Relaxed structures: Fe5Ge

In Fe5Ge, every Fe atom was replaced by Mn or Ru. Each began in the structure of Fe5Ge, and the atoms and the lattice relaxed within its symmetry.

Fe5Ge (P-3m1), spin-polarized, relaxed in optPBE-vdW (VASP):
{"group": "P-3m1", "cell": {"a": 4.05, "c": 4.984}, "sites": [["Fe", "1a", 0, 0, 0], ["Fe", "2d", "1/3", "2/3", 0.1676], ["Fe", "2d", "1/3", "2/3", 0.6768], ["Ge", "1b", 0, 0, 0.5]]}

Fe5Ge (P-3m1), spin-polarized, relaxed in HSE06 (our DFT code):
{"group": "P-3m1", "cell": {"a": 4.144, "c": 5.067}, "sites": [["Fe", "1a", 0, 0, 0], ["Fe", "2d", "1/3", "2/3", 0.1725], ["Fe", "2d", "1/3", "2/3", 0.6809], ["Ge", "1b", 0, 0, 0.5]]}

Mn5Ge (P-3m1), spin-polarized, relaxed in PBEsol (our DFT code):
{"group": "P-3m1", "cell": {"a": 3.969, "c": 4.905}, "sites": [["Ge", "1b", 0, 0, 0.5], ["Mn", "1a", 0, 0, 0], ["Mn", "2d", "1/3", "2/3", 0.1653], ["Mn", "2d", "1/3", "2/3", 0.6754]]}

Mn5Ge (P-3m1), spin-polarized, relaxed in LDA (VASP) (doubtful):
{"group": "P-3m1", "cell": {"a": 3.895, "c": 4.853}, "sites": [["Ge", "1b", 0, 0, 0.5], ["Mn", "1a", 0, 0, 0], ["Mn", "2d", "1/3", "2/3", 0.1385], ["Mn", "2d", "1/3", "2/3", 0.6653]]}

Mn5Ge (P-3m1), spin-polarized, relaxed in optPBE-vdW (VASP) (doubtful):
{"group": "P-3m1", "cell": {"a": 4.046, "c": 5.003}, "sites": [["Ge", "1b", 0, 0, 0.5], ["Mn", "1a", 0, 0, 0], ["Mn", "2d", "1/3", "2/3", 0.1677], ["Mn", "2d", "1/3", "2/3", 0.676]]}

Mn5Ge (P-3m1), spin-polarized, relaxed in HSE06 (our DFT code):
{"group": "P-3m1", "cell": {"a": 4.515, "c": 5.681}, "sites": [["Ge", "1b", 0, 0, 0.5], ["Mn", "1a", 0, 0, 0], ["Mn", "2d", "1/3", "2/3", 0.1443], ["Mn", "2d", "1/3", "2/3", 0.6573]]}

Ru5Ge (P-3m1), unstable to distortion according to a learned potential, relaxed in PBEsol (our DFT code):
{"group": "P-3m1", "cell": {"a": 4.24, "c": 5.279}, "sites": [["Ge", "1b", 0, 0, 0.5], ["Ru", "1a", 0, 0, 0], ["Ru", "2d", "1/3", "2/3", 0.1213], ["Ru", "2d", "1/3", "2/3", 0.6302]]}

Ru5Ge (P-3m1), unstable to distortion according to a learned potential, relaxed in LDA (VASP):
{"group": "P-3m1", "cell": {"a": 4.216, "c": 5.252}, "sites": [["Ge", "1b", 0, 0, 0.5], ["Ru", "1a", 0, 0, 0], ["Ru", "2d", "1/3", "2/3", 0.1206], ["Ru", "2d", "1/3", "2/3", 0.6306]]}

Ru5Ge (P-3m1), unstable to distortion according to a learned potential, relaxed in optPBE-vdW (VASP):
{"group": "P-3m1", "cell": {"a": 4.303, "c": 5.361}, "sites": [["Ge", "1b", 0, 0, 0.5], ["Ru", "1a", 0, 0, 0], ["Ru", "2d", "1/3", "2/3", 0.1205], ["Ru", "2d", "1/3", "2/3", 0.6292]]}

Ru5Ge (P-3m1), unstable to distortion according to a learned potential, relaxed in HSE06 (our DFT code):
{"group": "P-3m1", "cell": {"a": 4.226, "c": 5.28}, "sites": [["Ge", "1b", 0, 0, 0.5], ["Ru", "1a", 0, 0, 0], ["Ru", "2d", "1/3", "2/3", 0.1203], ["Ru", "2d", "1/3", "2/3", 0.6325]]}

Ru5Ge (P-3m1), held on the lattice of Fe5Ge, relaxed in r2SCAN (our DFT code):
{"group": "P-3m1", "cell": {"a": 4.072, "c": 5.005}, "sites": [["Ge", "1b", 0, 0, 0.5], ["Ru", "1a", 0, 0, 0], ["Ru", "2d", "1/3", "2/3", 0.1281], ["Ru", "2d", "1/3", "2/3", 0.632]]}

Ru5Ge (P-3m1), held on the lattice of Fe5Ge, relaxed in PBEsol (our DFT code):
{"group": "P-3m1", "cell": {"a": 3.976, "c": 4.874}, "sites": [["Ge", "1b", 0, 0, 0.5], ["Ru", "1a", 0, 0, 0], ["Ru", "2d", "1/3", "2/3", 0.1303], ["Ru", "2d", "1/3", "2/3", 0.6332]]}

Ru5Ge (P-3m1), held on the lattice of Fe5Ge, relaxed in LDA (VASP):
{"group": "P-3m1", "cell": {"a": 3.93, "c": 4.828}, "sites": [["Ge", "1b", 0, 0, 0.5], ["Ru", "1a", 0, 0, 0], ["Ru", "2d", "1/3", "2/3", 0.1302], ["Ru", "2d", "1/3", "2/3", 0.6339]]}

Ru5Ge (P-3m1), held on the lattice of Fe5Ge, relaxed in optPBE-vdW (VASP):
{"group": "P-3m1", "cell": {"a": 4.05, "c": 4.982}, "sites": [["Ge", "1b", 0, 0, 0.5], ["Ru", "1a", 0, 0, 0], ["Ru", "2d", "1/3", "2/3", 0.1293], ["Ru", "2d", "1/3", "2/3", 0.6323]]}

Ru5Ge (P-3m1), held on the lattice of Fe5Ge, relaxed in HSE06 (our DFT code):
{"group": "P-3m1", "cell": {"a": 4.144, "c": 5.067}, "sites": [["Ge", "1b", 0, 0, 0.5], ["Ru", "1a", 0, 0, 0], ["Ru", "2d", "1/3", "2/3", 0.1253], ["Ru", "2d", "1/3", "2/3", 0.6313]]}
